Relaxed structures: Ca2Pd3AgGa4

Biaxial strain was applied to Ca2Pd3AgGa4 in the (001) plane. Positive strain is tensile. The atoms and the rest of the lattice relaxed, so that the only stress is the imposed one.

Ca2Pd3AgGa4 (P-4m2), relaxed in PBEsol (VASP):
{"group": "P-4m2", "cell": {"a": 4.125, "c": 10.989}, "sites": [["Ag", "1b", 0.5, 0.5, 0], ["Ca", "2g", 0, 0.5, 0.2578], ["Ga", "1c", 0.5, 0.5, 0.5], ["Ga", "1d", 0, 0, 0.5], ["Ga", "2g", 0, 0.5, 0.8614], ["Pd", "1a", 0, 0, 0], ["Pd", "2g", 0, 0.5, 0.6357]]}

Ca2Pd3AgGa4 (P-4m2), -1% biaxial strain in the (001) plane, relaxed in r2SCAN (VASP):
{"group": "P-4m2", "cell": {"a": 4.149, "c": 11.051}, "sites": [["Ag", "1b", 0.5, 0.5, 0], ["Ca", "2g", 0, 0.5, 0.258], ["Ga", "1c", 0.5, 0.5, 0.5], ["Ga", "1d", 0, 0, 0.5], ["Ga", "2g", 0, 0.5, 0.8615], ["Pd", "1a", 0, 0, 0], ["Pd", "2g", 0, 0.5, 0.6353]]}

Ca2Pd3AgGa4 (P-4m2), -1% biaxial strain in the (001) plane, relaxed in PBEsol (VASP):
{"group": "P-4m2", "cell": {"a": 4.084, "c": 11.122}, "sites": [["Ag", "1b", 0.5, 0.5, 0], ["Ca", "2g", 0, 0.5, 0.2591], ["Ga", "1c", 0.5, 0.5, 0.5], ["Ga", "1d", 0, 0, 0.5], ["Ga", "2g", 0, 0.5, 0.8605], ["Pd", "1a", 0, 0, 0], ["Pd", "2g", 0, 0.5, 0.6371]]}

Ca2Pd3AgGa4 (P-4m2), -0.5% biaxial strain in the (001) plane, relaxed in r2SCAN (VASP):
{"group": "P-4m2", "cell": {"a": 4.17, "c": 10.98}, "sites": [["Ag", "1b", 0.5, 0.5, 0], ["Ca", "2g", 0, 0.5, 0.2571], ["Ga", "1c", 0.5, 0.5, 0.5], ["Ga", "1d", 0, 0, 0.5], ["Ga", "2g", 0, 0.5, 0.8621], ["Pd", "1a", 0, 0, 0], ["Pd", "2g", 0, 0.5, 0.6345]]}

Ca2Pd3AgGa4 (P-4m2), -0.5% biaxial strain in the (001) plane, relaxed in PBEsol (VASP):
{"group": "P-4m2", "cell": {"a": 4.105, "c": 11.057}, "sites": [["Ag", "1b", 0.5, 0.5, 0], ["Ca", "2g", 0, 0.5, 0.2585], ["Ga", "1c", 0.5, 0.5, 0.5], ["Ga", "1d", 0, 0, 0.5], ["Ga", "2g", 0, 0.5, 0.8609], ["Pd", "1a", 0, 0, 0], ["Pd", "2g", 0, 0.5, 0.6364]]}

Ca2Pd3AgGa4 (P-4m2), +0.5% biaxial strain in the (001) plane, relaxed in r2SCAN (VASP):
{"group": "P-4m2", "cell": {"a": 4.212, "c": 10.829}, "sites": [["Ag", "1b", 0.5, 0.5, 0], ["Ca", "2g", 0, 0.5, 0.2555], ["Ga", "1c", 0.5, 0.5, 0.5], ["Ga", "1d", 0, 0, 0.5], ["Ga", "2g", 0, 0.5, 0.8633], ["Pd", "1a", 0, 0, 0], ["Pd", "2g", 0, 0.5, 0.6331]]}

Ca2Pd3AgGa4 (P-4m2), +0.5% biaxial strain in the (001) plane, relaxed in PBEsol (VASP):
{"group": "P-4m2", "cell": {"a": 4.146, "c": 10.916}, "sites": [["Ag", "1b", 0.5, 0.5, 0], ["Ca", "2g", 0, 0.5, 0.2569], ["Ga", "1c", 0.5, 0.5, 0.5], ["Ga", "1d", 0, 0, 0.5], ["Ga", "2g", 0, 0.5, 0.862], ["Pd", "1a", 0, 0, 0], ["Pd", "2g", 0, 0.5, 0.635]]}

Ca2Pd3AgGa4 (P-4m2), +1% biaxial strain in the (001) plane, relaxed in r2SCAN (VASP):
{"group": "P-4m2", "cell": {"a": 4.233, "c": 10.74}, "sites": [["Ag", "1b", 0.5, 0.5, 0], ["Ca", "2g", 0, 0.5, 0.2548], ["Ga", "1c", 0.5, 0.5, 0.5], ["Ga", "1d", 0, 0, 0.5], ["Ga", "2g", 0, 0.5, 0.864], ["Pd", "1a", 0, 0, 0], ["Pd", "2g", 0, 0.5, 0.6324]]}

Ca2Pd3AgGa4 (P-4m2), +1% biaxial strain in the (001) plane, relaxed in PBEsol (VASP):
{"group": "P-4m2", "cell": {"a": 4.167, "c": 10.843}, "sites": [["Ag", "1b", 0.5, 0.5, 0], ["Ca", "2g", 0, 0.5, 0.2559], ["Ga", "1c", 0.5, 0.5, 0.5], ["Ga", "1d", 0, 0, 0.5], ["Ga", "2g", 0, 0.5, 0.8626], ["Pd", "1a", 0, 0, 0], ["Pd", "2g", 0, 0.5, 0.6343]]}

Ca2Pd3AgGa4 (P-4m2), +1% biaxial strain in the (001) plane, other dimensions held, relaxed in r2SCAN (VASP):
{"group": "P-4m2", "cell": {"a": 4.233, "c": 10.907}, "sites": [["Ag", "1b", 0.5, 0.5, 0], ["Ca", "2g", 0, 0.5, 0.2557], ["Ga", "1c", 0.5, 0.5, 0.5], ["Ga", "1d", 0, 0, 0.5], ["Ga", "2g", 0, 0.5, 0.8634], ["Pd", "1a", 0, 0, 0], ["Pd", "2g", 0, 0.5, 0.633]]}

Ca2Pd3AgGa4 (P-4m2), +1% biaxial strain in the (001) plane, other dimensions held, relaxed in PBEsol (VASP):
{"group": "P-4m2", "cell": {"a": 4.167, "c": 10.988}, "sites": [["Ag", "1b", 0.5, 0.5, 0], ["Ca", "2g", 0, 0.5, 0.2572], ["Ga", "1c", 0.5, 0.5, 0.5], ["Ga", "1d", 0, 0, 0.5], ["Ga", "2g", 0, 0.5, 0.8622], ["Pd", "1a", 0, 0, 0], ["Pd", "2g", 0, 0.5, 0.6348]]}
